Relaxed structures: Ti2TaGe2

In Ti2TaGe2, a fraction x of the Ti atoms was replaced by Zr. Every composition used one cell of 10 atoms with 4 of these sites, and the atoms and the lattice relaxed.

Ti2TaGe2 (P4/mbm), relaxed in PBEsol (our DFT code):
{"group": "P4/mbm", "cell": {"a": 6.776, "c": 3.418}, "sites": [["Ge", "4h", 0.1314, 0.3686, 0.5], ["Ta", "2b", 0, 0, 0.5], ["Ti", "4g", 0.1703, 0.6703, 0]]}

Ti2TaGe2 (P4/mbm), relaxed in BEEF-vdW (VASP):
{"group": "P4/mbm", "cell": {"a": 6.852, "c": 3.459}, "sites": [["Ge", "4h", 0.1316, 0.3684, 0.5], ["Ta", "2b", 0, 0, 0.5], ["Ti", "4g", 0.1701, 0.6701, 0]]}

Ti2TaGe2 (P4/mbm), relaxed in HSE06 (our DFT code):
{"group": "P4/mbm", "cell": {"a": 6.781, "c": 3.454}, "sites": [["Ge", "4h", 0.1313, 0.3687, 0.5], ["Ta", "2b", 0, 0, 0.5], ["Ti", "4g", 0.1703, 0.6703, 0]]}

Ti2TaGe2 (P4/mbm), relaxed in optB88-vdW (CP2K):
{"group": "P4/mbm", "cell": {"a": 6.861, "c": 3.489}, "sites": [["Ge", "4h", 0.1323, 0.3676, 0.5], ["Ta", "2b", 0, 0, 0.5], ["Ti", "4g", 0.1706, 0.6706, 0]]}

ZrTi3Ta2Ge4 (Amm2), relaxed in PBEsol (our DFT code):
{"group": "Amm2", "cell": {"a": 3.5, "b": 9.598, "c": 9.697}, "sites": [["Ge", "2b", 0.5, 0, 0.1335], ["Ge", "2b", 0.5, 0, 0.8768], ["Ge", "4e", 0.5, 0.1346, 0.4945], ["Ta", "4e", 0.5, 0.2493, 0.2489], ["Ti", "2a", 0, 0, 0.3279], ["Ti", "4d", 0, 0.1697, 0.0018], ["Zr", "2a", 0, 0, 0.6715]]}

ZrTi3Ta2Ge4 (Amm2), relaxed in optB88-vdW (CP2K):
{"group": "Amm2", "cell": {"a": 3.573, "b": 9.721, "c": 9.815}, "sites": [["Ge", "2b", 0.5, 0, 0.1345], ["Ge", "2b", 0.5, 0, 0.876], ["Ge", "4e", 0.5, 0.1359, 0.4944], ["Ta", "4e", 0.5, 0.2493, 0.2487], ["Ti", "2a", 0, 0, 0.3277], ["Ti", "4d", 0, 0.1698, 0.0021], ["Zr", "2a", 0, 0, 0.6714]]}

ZrTiTaGe2 (Cmmm), relaxed in PBEsol (our DFT code):
{"group": "Cmmm", "cell": {"a": 9.598, "b": 9.799, "c": 3.584}, "sites": [["Ge", "4h", 0.138, 0.5, 0.5], ["Ge", "4j", 0, 0.1255, 0.5], ["Ta", "4f", 0.25, 0.25, 0.5], ["Ti", "4g", 0.1691, 0, 0], ["Zr", "4i", 0, 0.3269, 0]]}

ZrTiTaGe2 (Cmmm), relaxed in BEEF-vdW (VASP):
{"group": "Cmmm", "cell": {"a": 9.707, "b": 9.906, "c": 3.633}, "sites": [["Ge", "4h", 0.1384, 0.5, 0.5], ["Ge", "4j", 0, 0.1257, 0.5], ["Ta", "4f", 0.25, 0.25, 0.5], ["Ti", "4g", 0.1688, 0, 0], ["Zr", "4i", 0, 0.3272, 0]]}

ZrTiTaGe2 (Cmmm), relaxed in HSE06 (our DFT code):
{"group": "Cmmm", "cell": {"a": 9.612, "b": 9.798, "c": 3.634}, "sites": [["Ge", "4h", 0.1375, 0.5, 0.5], ["Ge", "4j", 0, 0.1255, 0.5], ["Ta", "4f", 0.25, 0.25, 0.5], ["Ti", "4g", 0.1691, 0, 0], ["Zr", "4i", 0, 0.3267, 0]]}

ZrTiTaGe2 (Cmmm), relaxed in optB88-vdW (CP2K):
{"group": "Cmmm", "cell": {"a": 9.724, "b": 9.921, "c": 3.654}, "sites": [["Ge", "4h", 0.1395, 0.5, 0.5], ["Ge", "4j", 0, 0.1264, 0.5], ["Ta", "4f", 0.25, 0.25, 0.5], ["Ti", "4g", 0.1689, 0, 0], ["Zr", "4i", 0, 0.3269, 0]]}

Zr3TiTa2Ge4 (Amm2), relaxed in r2SCAN (our DFT code):
{"group": "Amm2", "cell": {"a": 3.716, "b": 9.847, "c": 9.743}, "sites": [["Ge", "2b", 0.5, 0, 0.3714], ["Ge", "2b", 0.5, 0, 0.6392], ["Ge", "4e", 0.5, 0.1277, 0.9943], ["Ta", "4e", 0.5, 0.2498, 0.7492], ["Ti", "2a", 0, 0, 0.8282], ["Zr", "2a", 0, 0, 0.1708], ["Zr", "4d", 0, 0.1734, 0.5017]]}

Zr3TiTa2Ge4 (Amm2), relaxed in PBEsol (our DFT code):
{"group": "Amm2", "cell": {"a": 3.664, "b": 9.801, "c": 9.693}, "sites": [["Ge", "2b", 0.5, 0, 0.3716], ["Ge", "2b", 0.5, 0, 0.6392], ["Ge", "4e", 0.5, 0.1278, 0.994], ["Ta", "4e", 0.5, 0.2499, 0.2491], ["Ti", "2a", 0, 0, 0.8285], ["Zr", "2a", 0, 0, 0.1708], ["Zr", "4d", 0, 0.1732, 0.5019]]}

Zr3TiTa2Ge4 (Amm2), relaxed in optB88-vdW (CP2K):
{"group": "Amm2", "cell": {"a": 3.732, "b": 9.925, "c": 9.818}, "sites": [["Ge", "2b", 0.5, 0, 0.3701], ["Ge", "2b", 0.5, 0, 0.6408], ["Ge", "4e", 0.5, 0.129, 0.9941], ["Ta", "4e", 0.5, 0.2499, 0.2489], ["Ti", "2a", 0, 0, 0.8285], ["Zr", "2a", 0, 0, 0.1705], ["Zr", "4d", 0, 0.173, 0.5019]]}

Zr2TaGe2 (P4/mbm), relaxed in PBEsol (our DFT code):
{"group": "P4/mbm", "cell": {"a": 6.928, "c": 3.733}, "sites": [["Ge", "4h", 0.1303, 0.3697, 0.5], ["Ta", "2b", 0, 0, 0.5], ["Zr", "4g", 0.173, 0.673, 0]]}

Zr2TaGe2 (P4/mbm), relaxed in BEEF-vdW (VASP):
{"group": "P4/mbm", "cell": {"a": 7.005, "c": 3.783}, "sites": [["Ge", "4h", 0.1305, 0.3695, 0.5], ["Ta", "2b", 0, 0, 0.5], ["Zr", "4g", 0.1728, 0.6728, 0]]}

Zr2TaGe2 (P4/mbm), relaxed in HSE06 (our DFT code):
{"group": "P4/mbm", "cell": {"a": 6.952, "c": 3.772}, "sites": [["Ge", "4h", 0.1304, 0.3696, 0.5], ["Ta", "2b", 0, 0, 0.5], ["Zr", "4g", 0.173, 0.673, 0]]}

Zr2TaGe2 (P4/mbm), relaxed in optB88-vdW (CP2K):
{"group": "P4/mbm", "cell": {"a": 7.015, "c": 3.8}, "sites": [["Ge", "4h", 0.1317, 0.3683, 0.5], ["Ta", "2b", 0, 0, 0.5], ["Zr", "4g", 0.1728, 0.6728, 0]]}
